Relaxed structures: CoNi2

Films of CoNi2 were cut with (001), (010), (100) or (110) faces. Each has the bulk's composition, and bare surfaces. Indices refer to the conventional cell of the ordered crystal (C2/c). On the cubic axes of the simpler crystal in which Co and Ni aren't told apart, (001) is of the type {111}, (010) is of the type {110}, (100) is of the type {111} and (110) is of the type {531}. The in-plane lattice was held at the bulk's, and all atoms relaxed.

CoNi2 (C2/c), spin-polarized, relaxed in PBEsol:
{"group": "C2/c", "cell": {"a": 4.237, "b": 7.361, "c": 4.23, "beta": 109.13}, "sites": [["Co", "4e", 0, 0.0817, 0.25], ["Ni", "4e", 0, 0.2502, 0.75], ["Ni", "4e", 0, 0.4166, 0.25]]}

The (001) surface of CoNi2 (C2/c), 12.0 Å film, spin-polarized, relaxed in r2SCAN:
18
Lattice="4.2913 0.0297 0 -2.1106 3.6663 0 0 0 22.991" pbc="T T F"
Ni 2.083 0.08 6.519
Co -0.051 1.304 6.519
Ni 2.116 2.557 6.505
Ni 0.691 0.038 8.48
Co 2.862 1.295 8.466
Ni 0.72 2.491 8.484
Ni 1.452 1.21 10.488
Co -0.682 2.423 10.493
Ni 1.484 3.67 10.492
Ni 0.045 1.158 12.499
Co 2.211 2.405 12.498
Ni 0.077 3.618 12.503
Ni 2.948 1.124 14.511
Ni 0.809 2.338 14.507
Co -1.333 3.534 14.525
Ni 1.556 1.083 16.472
Ni -0.587 2.271 16.486
Co 1.58 3.524 16.472

The (001) surface of CoNi2 (C2/c), 12.0 Å film, spin-polarized, relaxed in PBEsol:
18
Lattice="4.2467 0 0 -2.114 3.6723 0 0 0 22.991" pbc="T T F"
Ni 2.134 2.426 6.521
Ni 0.01 3.65 6.524
Co -0.001 1.207 6.552
Co 2.858 1.206 8.481
Ni 0.727 2.42 8.497
Ni -1.393 3.644 8.5
Ni 1.44 1.185 10.498
Co -0.689 2.405 10.495
Ni 1.446 3.633 10.495
Ni 0.034 1.174 12.496
Co 2.169 2.402 12.496
Ni 0.04 3.622 12.493
Ni 2.873 1.163 14.491
Ni 0.752 2.387 14.495
Co -1.378 3.601 14.51
Co 1.481 3.599 16.439
Ni 1.47 1.156 16.467
Ni -0.655 2.38 16.47

The (010) surface of CoNi2 (C2/c), 11.0 Å film, spin-polarized, relaxed in r2SCAN:
18
Lattice="4.2183 0.0494 0 -1.3383 4.0135 0 0 0 22.8381" pbc="T T F"
Ni 2.495 2.044 6.534
Co 1.055 0.012 6.555
Ni 0.385 2.019 7.65
Ni 3.164 0.037 7.656
Ni 1.055 0.012 8.948
Co 2.495 2.044 8.929
Ni 3.164 0.037 10.169
Co 0.385 2.019 10.168
Ni 1.055 0.012 11.412
Ni 2.495 2.044 11.426
Co 3.164 0.037 12.67
Ni 0.385 2.019 12.669
Co 1.055 0.012 13.909
Ni 2.495 2.044 13.89
Ni 3.164 0.037 15.188
Ni 0.385 2.019 15.182
Ni 1.055 0.012 16.304
Co 2.495 2.044 16.283

The (010) surface of CoNi2 (C2/c), 11.0 Å film, spin-polarized, relaxed in PBEsol:
18
Lattice="4.23 0 0 -1.3888 4.0032 0 0 0 22.8381" pbc="T T F"
Co 1.058 0 6.631
Ni 2.478 2.002 6.584
Ni 3.173 0 7.7
Ni 0.363 2.002 7.697
Ni 1.058 0 8.981
Co 2.478 2.002 8.954
Ni 3.173 0 10.194
Co 0.363 2.002 10.19
Ni 1.058 0 11.422
Ni 2.478 2.002 11.416
Co 3.173 0 12.648
Ni 0.363 2.002 12.644
Co 1.058 0 13.884
Ni 2.478 2.002 13.857
Ni 3.173 0 15.142
Ni 0.363 2.002 15.138
Co 2.478 2.002 16.207
Ni 1.058 0 16.254

The (100) surface of CoNi2 (C2/c), 8.0 Å film, spin-polarized, relaxed in r2SCAN:
24
Lattice="4.2183 0 0 0 7.4678 0 0 0 19.0049" pbc="T T F"
Ni 3.914 0.606 6.492
Ni 1.816 1.854 6.52
Co 3.928 3.107 6.537
Co 1.819 4.36 6.537
Ni 3.925 5.614 6.52
Ni 1.805 6.862 6.492
Co 2.477 0.606 8.47
Ni 0.353 1.873 8.502
Ni 2.451 3.11 8.5
Ni 0.342 4.358 8.5
Ni 2.462 5.594 8.502
Co 0.368 6.861 8.47
Ni 1.011 0.624 10.505
Ni 3.11 1.861 10.503
Co 0.986 3.127 10.535
Co 3.095 4.34 10.535
Ni 1.001 5.607 10.503
Ni 3.12 6.844 10.505
Co 3.753 0.627 12.468
Ni 1.646 1.88 12.485
Ni 3.767 3.128 12.513
Ni 1.658 4.34 12.513
Ni 3.755 5.588 12.485
Co 1.644 6.841 12.468

The (100) surface of CoNi2 (C2/c), 8.0 Å film, spin-polarized, relaxed in PBEsol:
24
Lattice="4.23 0 0 0 7.3608 0 0 0 19.0049" pbc="T T F"
Ni 3.868 0.616 6.519
Ni 1.762 1.843 6.525
Ni 3.877 5.517 6.525
Ni 1.753 6.745 6.519
Co 3.881 3.071 6.55
Co 1.766 4.29 6.55
Co 2.458 0.6 8.484
Ni 0.336 1.841 8.505
Ni 2.445 3.066 8.505
Ni 0.33 4.294 8.505
Ni 2.451 5.52 8.505
Co 0.343 6.761 8.484
Ni 1.027 0.614 10.5
Ni 3.136 1.839 10.5
Co 1.014 3.081 10.521
Co 3.129 4.28 10.521
Ni 1.021 5.521 10.5
Ni 3.142 6.747 10.5
Co 3.821 0.609 12.455
Ni 1.71 1.837 12.48
Ni 3.834 3.064 12.486
Ni 1.719 4.296 12.486
Ni 3.826 5.524 12.48
Co 1.706 6.752 12.455

The (110) surface of CoNi2 (C2/c), 10.6 Å film, spin-polarized, relaxed in r2SCAN:
18
Lattice="4.2183 0.0236 0 -0.6691 4.2389 0 0 0 22.9638" pbc="T T F"
Ni 3.277 3.834 6.581
Ni 1.851 0.642 7.105
Co -0.268 1.754 7.643
Co 1.817 2.831 8.175
Ni -0.272 3.918 8.835
Ni 2.498 0.797 9.42
Ni 0.382 1.868 10.011
Ni 2.471 2.975 10.581
Co 0.357 4.071 11.196
Co 3.133 0.928 11.767
Ni 1.019 2.025 12.383
Ni 3.108 3.132 12.953
Ni 0.992 4.202 13.544
Ni 3.762 1.081 14.129
Co 1.673 2.169 14.788
Co -0.46 3.222 15.321
Ni 2.308 0.119 15.859
Ni 0.213 1.166 16.383

The (110) surface of CoNi2 (C2/c), 10.6 Å film, spin-polarized, relaxed in PBEsol:
18
Lattice="4.23 0 0 -0.6944 4.1895 0 0 0 22.9638" pbc="T T F"
Ni 3.167 3.786 6.632
Ni 1.761 0.662 7.133
Co 3.878 1.746 7.685
Co 1.731 2.802 8.208
Ni -0.348 3.887 8.865
Ni 2.46 0.788 9.431
Ni 0.339 1.859 10.03
Ni 2.44 2.937 10.594
Co 0.33 4.025 11.203
Co 3.142 0.893 11.761
Ni 1.032 1.981 12.37
Ni 3.133 3.059 12.934
Ni 1.013 4.13 13.533
Ni 3.821 1.031 14.099
Co 1.741 2.116 14.756
Co -0.406 3.172 15.279
Ni 2.406 0.066 15.831
Ni 0.306 1.132 16.332
